Relaxed structures: K2NaI3

Films of K2NaI3 with (100) faces were cut to different thicknesses. Each has the bulk's composition, and bare surfaces. Indices refer to the conventional cell of the ordered crystal (Immm). On the cubic axes of the simpler crystal in which Na and K aren't told apart, (100) is of the type {110}. The in-plane lattice was held at the bulk's, and all atoms relaxed.

The (100) surface of K2NaI3 (Immm), 4.8 Å film, relaxed in HSE06 (VASP):
12
Lattice="6.9918 0 0 0 14.7339 0 0 0 15.3861" pbc="T T F"
I 3.496 0 4.544
Na 0 0 5.069
I 0 2.866 6.141
K 3.496 2.979 6.133
K 3.496 11.754 6.133
I 0 11.868 6.141
I 3.496 4.501 9.245
I 3.496 10.233 9.245
K 0 4.388 9.253
K 0 10.346 9.253
Na 3.496 7.367 10.317
I 0 7.367 10.842

The (100) surface of K2NaI3 (Immm), 4.8 Å film, relaxed in PBEsol (GPAW):
12
Lattice="6.8492 0 0 0 14.4646 0 0 0 15.3861" pbc="T T F"
I 3.425 0 4.592
Na 0 0 5.081
I 0 2.857 6.136
K 3.425 2.953 6.146
K 3.425 11.511 6.146
I 0 11.608 6.136
K 0 4.279 9.24
I 3.425 4.376 9.25
I 3.425 10.089 9.25
K 0 10.186 9.24
Na 3.425 7.232 10.305
I 0 7.232 10.794

The (100) surface of K2NaI3 (Immm), 4.8 Å film, relaxed in r2SCAN (VASP):
12
Lattice="6.9401 0 0 0 14.6468 0 0 0 15.3861" pbc="T T F"
I 3.47 0 4.511
Na 0 0 5.028
K 3.47 2.978 6.118
K 3.47 11.669 6.118
I 0 2.84 6.155
I 0 11.806 6.155
I 3.47 4.483 9.232
I 3.47 10.164 9.232
K 0 4.345 9.268
K 0 10.302 9.268
Na 3.47 7.323 10.358
I 0 7.323 10.875

The (100) surface of K2NaI3 (Immm), 7.2 Å film, relaxed in HSE06 (VASP):
18
Lattice="6.9918 0 0 0 14.7339 0 0 0 17.7721" pbc="T T F"
I 0 7.367 6.399
I 0 2.281 6.511
K 3.496 2.445 6.486
K 3.496 12.289 6.486
I 0 12.453 6.511
Na 3.496 7.367 6.858
Na 0 0 8.886
I 3.496 0 8.886
K 0 4.876 8.886
I 3.496 5.035 8.886
I 3.496 9.699 8.886
K 0 9.858 8.886
Na 3.496 7.367 10.914
I 0 2.281 11.261
K 3.496 2.445 11.286
K 3.496 12.289 11.286
I 0 12.453 11.261
I 0 7.367 11.373

The (100) surface of K2NaI3 (Immm), 7.2 Å film, relaxed in PBEsol (GPAW):
18
Lattice="6.8492 0 0 0 14.4646 0 0 0 17.7721" pbc="T T F"
I 0 7.232 6.441
I 0 2.239 6.542
K 3.425 2.401 6.509
K 3.425 12.063 6.509
I 0 12.225 6.542
Na 3.425 7.232 6.86
Na 0 0 8.886
I 3.425 0 8.886
K 0 4.782 8.886
I 3.425 4.921 8.886
I 3.425 9.544 8.886
K 0 9.683 8.886
Na 3.425 7.232 10.912
I 0 2.239 11.23
I 0 12.225 11.23
K 3.425 2.401 11.263
I 0 7.232 11.331
K 3.425 12.063 11.263

The (100) surface of K2NaI3 (Immm), 7.2 Å film, relaxed in r2SCAN (VASP):
18
Lattice="6.9401 0 0 0 14.6468 0 0 0 17.7721" pbc="T T F"
I 0 7.323 6.412
I 0 2.27 6.523
K 3.47 2.434 6.476
K 3.47 12.212 6.476
I 0 12.377 6.523
Na 3.47 7.323 6.861
Na 0 0 8.886
I 3.47 0 8.886
K 0 4.844 8.886
I 3.47 4.992 8.886
I 3.47 9.655 8.886
K 0 9.803 8.886
Na 3.47 7.323 10.911
I 0 2.27 11.249
I 0 12.377 11.249
K 3.47 2.434 11.297
K 3.47 12.212 11.297
I 0 7.323 11.36

The (100) surface of K2NaI3 (Immm), 9.5 Å film, relaxed in HSE06 (VASP):
24
Lattice="6.9918 0 0 0 14.7339 0 0 0 20.1582" pbc="T T F"
I 0 7.367 6.3
I 0 2.299 6.456
K 3.496 2.509 6.534
K 3.496 12.225 6.534
I 0 12.435 6.456
Na 3.496 7.367 6.946
Na 0 0 8.598
K 0 4.925 8.722
K 0 9.808 8.722
I 3.496 0 8.852
I 3.496 5.057 8.925
I 3.496 9.677 8.925
I 0 2.31 11.233
I 0 12.424 11.233
I 0 7.367 11.306
K 3.496 2.442 11.436
K 3.496 12.292 11.436
Na 3.496 7.367 11.56
Na 0 0 13.212
K 0 4.858 13.624
K 0 9.876 13.624
I 3.496 5.068 13.703
I 3.496 9.666 13.703
I 3.496 0 13.858

The (100) surface of K2NaI3 (Immm), 9.5 Å film, relaxed in PBEsol (GPAW):
24
Lattice="6.8492 0 0 0 14.4646 0 0 0 20.1582" pbc="T T F"
I 0 7.232 6.347
I 0 2.263 6.501
I 0 12.201 6.501
K 3.425 2.471 6.582
K 3.425 11.993 6.582
Na 3.425 7.232 6.946
Na 0 0 8.66
K 0 4.834 8.749
K 0 9.63 8.749
I 3.425 0 8.878
I 3.425 4.964 8.963
I 3.425 9.5 8.963
I 0 2.268 11.195
I 0 12.196 11.195
I 0 7.232 11.28
K 3.425 2.398 11.409
K 3.425 12.067 11.409
Na 3.425 7.232 11.498
Na 0 0 13.212
K 0 4.761 13.576
K 0 9.703 13.576
I 3.425 4.969 13.657
I 3.425 9.496 13.657
I 3.425 0 13.812

The (100) surface of K2NaI3 (Immm), 9.5 Å film, relaxed in r2SCAN (VASP):
24
Lattice="6.9401 0 0 0 14.6468 0 0 0 20.1582" pbc="T T F"
I 0 7.323 6.321
I 0 2.285 6.481
K 3.47 2.501 6.524
K 3.47 12.146 6.524
I 0 12.362 6.481
Na 3.47 7.323 6.955
Na 0 0 8.654
K 0 4.891 8.75
K 0 9.755 8.75
I 3.47 0 8.858
I 3.47 5.024 8.947
I 3.47 9.623 8.947
I 0 2.3 11.211
I 0 12.347 11.211
I 0 7.323 11.3
K 3.47 2.432 11.408
K 3.47 12.215 11.408
Na 3.47 7.323 11.504
Na 0 0 13.204
K 0 4.823 13.634
K 0 9.824 13.634
I 3.47 5.038 13.677
I 3.47 9.608 13.677
I 3.47 0 13.837
